Relaxed structures from a DFT study of ZnO (P63mc) with B on 2.78% of the Zn sites (1.2×10²¹ cm⁻³); periodic array of neutral dopants, at the undoped r2SCAN lattice

They can include metastable forms, forms that only their symmetry keeps from distorting, and reference structures, such as a clean host or a free molecule. Many lattices were held, and may come from another functional.

A doped cell (1 B, 36 O and 35 Zn atoms), relaxed in r2SCAN on the undoped crystal's lattice:
72
Lattice="9.7064 0 0 4.8532 8.406 0 0 0 10.4233" pbc="T T T"
Zn 8.09 4.67 0.026
B 12.944 7.471 0.021
O 12.942 7.471 1.547
O 3.236 1.868 1.982
O 6.472 1.86 1.961
O 9.706 1.859 1.962
O 4.847 4.675 1.963
O 8.089 4.67 2.002
O 11.332 4.674 1.962
O 6.465 7.475 1.962
O 9.715 7.475 1.963
Zn 8.089 0.902 2.521
Zn 4.826 6.554 2.522
Zn 11.352 6.553 2.523
Zn 1.62 0.935 2.627
Zn 4.853 0.934 2.627
Zn 3.236 3.734 2.627
Zn 6.465 3.732 2.617
Zn 9.713 3.732 2.616
Zn 8.09 6.545 2.617
O 8.088 0.913 4.5
O 4.836 6.548 4.5
O 11.342 6.547 4.501
O 1.605 0.926 4.606
O 4.866 0.926 4.606
O 6.462 3.73 4.602
O 9.717 3.73 4.601
O 3.236 3.75 4.607
O 8.089 6.549 4.602
Zn 3.236 1.867 5.199
Zn 6.497 1.856 5.225
Zn 9.68 1.855 5.225
Zn 4.856 4.698 5.225
Zn 8.09 4.669 5.213
Zn 11.322 4.698 5.226
Zn 6.448 7.455 5.225
Zn 9.731 7.455 5.226
Zn 12.943 7.472 5.187
O 12.942 7.471 7.149
O 6.511 1.85 7.229
O 9.667 1.849 7.229
O 3.236 1.867 7.183
O 4.858 4.713 7.229
O 8.09 4.669 7.198
O 11.32 4.712 7.23
O 6.437 7.446 7.229
O 9.743 7.446 7.23
Zn 1.619 0.933 7.795
Zn 4.854 0.933 7.796
Zn 3.237 3.735 7.795
Zn 6.474 3.737 7.823
Zn 9.704 3.736 7.823
Zn 8.09 6.534 7.823
Zn 8.089 0.872 7.893
Zn 4.801 6.568 7.893
Zn 11.378 6.567 7.893
O 1.613 0.931 9.779
O 4.86 0.93 9.779
O 3.237 3.742 9.779
O 6.457 3.727 9.82
O 9.722 3.727 9.82
O 8.09 6.555 9.82
O 8.089 0.518 9.941
O 4.494 6.746 9.942
O 11.685 6.745 9.942
Zn 6.481 1.817 10.421
Zn 9.698 1.817 10.421
Zn 3.237 1.867 10.422
Zn 4.815 4.702 10.422
Zn 11.365 4.703 10.422
Zn 6.425 7.49 10.422
Zn 9.756 7.488 10.422
